Al2Ga4P2As3Sb (Cm)

Al2Ga4P2As3Sb was derived from Ga6P2As3Sb (Cm; itself made from GaAs by substitution) by replacing 33.3% of the Ga by Al in an ordered pattern.

r2SCAN: meta-GGA DFT (VASP), gave the structure
G0W0@PBE: many-body GW (VASP), at the r2SCAN geometry
PBEsol: plane-wave DFT (VASP), relaxed for itself

Computing times, on virtual CPUs of a shared Intel Xeon server
Method | k-points | One run
r2SCAN (VASP) | 7×7×3 | not given
PBEsol (VASP) | 7×7×3 | not given
SCAN (VASP) | 7×7×3 | not given
HSE06@PBE (GPAW) | 4×4×2 | 4.5 min on 4 CPUs
G0W0@PBE (VASP) | 3×3×1 | not given
One run is the wall time to compute the 12-atom cell from scratch, at fixed geometry with those k-points, plus any analysis of its bands, orbitals and charges, which differs between methods.

The G0W0@PBE gap is rough, as its k-mesh is coarse. The formation energy's elemental references include orthorhombic P.

The crystal is monoclinic (Cm). Its primitive cell in POSCAR format:
Al2Ga4P2As3Sb
1.0
0 -4.0022 0
7.4487 2.0011 0.0035
-2.6218 0 9.2151
P Al Ga As Sb
2 2 4 3 1
Direct
0.5692 0.1384 0.7587
0.1787 0.3573 0.4914
0.4487 0.8974 0.884
0.3954 0.7909 0.2877
0.7187 0.4375 0.925
0.1067 0.2134 0.2367
0.7731 0.5462 0.5513
0.058 0.1159 0.6161
0.8495 0.699 0.8134
0.904 0.808 0.437
0.5124 0.0248 0.1539
0.2336 0.4672 0.097

At 0 K, the machine-learned potential PET-MAD-S 1.6 finds no imaginary vibration in a supercell of 24 atoms. Its r2SCAN energy of mixing from Ga6P2As3Sb and Al6P2As3Sb in the Cm structure is +5 meV/atom.

Property | r2SCAN | G0W0@PBE | PBEsol
Band gap (eV) | 0.83 | 1.20 | 0.42
Formation energy (eV/atom) | −0.447 | n/a | −0.306
Volume per atom (Å³) | 22.90 | n/a | 22.79
Harmonic-mean electron mass (m_e) | 0.164 | n/a | 0.119

In r2SCAN the gap is direct; the valence edge is mainly Sb p and As p.